Relaxed structures: Ti3Ta3Ge4

In Ti3Ta3Ge4, a fraction x of the Ta atoms was replaced by Nb. Every composition used one cell of 10 atoms with 3 of these sites, and the atoms and the lattice relaxed.

Ti3Ta3Ge4 (Amm2), relaxed in PBEsol (GPAW):
{"group": "Amm2", "cell": {"a": 3.452, "b": 9.551, "c": 9.629}, "sites": [["Ge", "2b", 0.5, 0, 0.5426], ["Ge", "2b", 0.5, 0, 0.8028], ["Ge", "4e", 0.5, 0.1335, 0.1651], ["Ta", "2a", 0, 0, 0.3394], ["Ta", "4e", 0.5, 0.2483, 0.4176], ["Ti", "2a", 0, 0, 0.9999], ["Ti", "4d", 0, 0.1693, 0.6694]]}

Ti3Ta2NbGe4 (Amm2), relaxed in PBEsol (GPAW):
{"group": "Amm2", "cell": {"a": 3.446, "b": 9.567, "c": 9.632}, "sites": [["Ge", "2b", 0.5, 0, 0.5417], ["Ge", "2b", 0.5, 0, 0.8021], ["Ge", "4e", 0.5, 0.1334, 0.1659], ["Nb", "2a", 0, 0, 0.339], ["Ta", "4e", 0.5, 0.2492, 0.4181], ["Ti", "2a", 0, 0, 0.9998], ["Ti", "4d", 0, 0.1696, 0.6692]]}

Ti3TaNb2Ge4 (Amm2), relaxed in PBEsol (GPAW):
{"group": "Amm2", "cell": {"a": 3.467, "b": 9.557, "c": 9.624}, "sites": [["Ge", "2b", 0.5, 0, 0.5423], ["Ge", "2b", 0.5, 0, 0.8027], ["Ge", "4e", 0.5, 0.1334, 0.1653], ["Nb", "4e", 0.5, 0.2483, 0.4177], ["Ta", "2a", 0, 0, 0.3394], ["Ti", "2a", 0, 0, 0.9998], ["Ti", "4d", 0, 0.1695, 0.6694]]}
